Monoclinic SnMoPtSe6 from first principles

This crystal was modelled from Sn2PtSe6 (C2/m; itself made from SnSe2 by substitution) by replacing 50% of the Sn by Mo in an ordered pattern.

How was it computed?
r2SCAN+rVV10: meta-GGA DFT (VASP), gave the structure
rev-vdW-DF2: plane-wave DFT (VASP), relaxed for itself

Computing times, on virtual CPUs of a shared Intel Xeon server
Method | k-points | One run
r2SCAN+rVV10 (VASP) | 8×8×4 | 2.9 min on 6 CPUs
rev-vdW-DF2 (VASP) | 8×8×4 | 2.7 min on 2 CPUs
r2SCAN (VASP) | 8×8×4 | 4.5 min on 2 CPUs
mBEEF (VASP) | 8×8×4 | 5.2 min on 2 CPUs
One run is the wall time to compute the 9-atom cell from scratch, at fixed geometry with those k-points, plus any analysis of its bands, orbitals and charges, which differs between methods.

A machine-learned potential finds that this structure, once disturbed, distorts and gains at least 38 meV per atom. The density of states is a broadened average over interpolated bands, and can be 20% or more from the value at the Fermi level itself.

Where are the atoms?
data_SnMoPtSe6
_symmetry_space_group_name_H-M 'Cm'
_symmetry_Int_Tables_number 8
_cell_length_a 13.223
_cell_length_b 3.647
_cell_length_c 8.884
_cell_angle_alpha 90
_cell_angle_beta 100.53
_cell_angle_gamma 90
loop_
_atom_site_label
_atom_site_fract_x
_atom_site_fract_y
_atom_site_fract_z
Se1 0.146 0 0.0583
Se2 0.5217 0 0.3104
Se3 0.8141 0 0.3692
Se4 0.1886 0 0.6093
Se5 0.4677 0 0.6786
Se6 0.8688 0 0.9848
Mo1 0.3231 0 0.1692
Sn1 0.6702 0 0.8218
Pt1 0 0 0.4984

What does the calculation predict?
Formation energy (eV/atom): r2SCAN+rVV10 gives −0.372, rev-vdW-DF2 gives −0.312
Volume per atom (Å³): r2SCAN+rVV10 gives 23.40, rev-vdW-DF2 gives 22.87
Density of states within 0.4 eV of E_F (states/eV per atom): r2SCAN+rVV10 gives 0.44, rev-vdW-DF2 gives 0.48

It has no band gap in r2SCAN+rVV10, and the states at the Fermi level are mainly Mo d and Se p.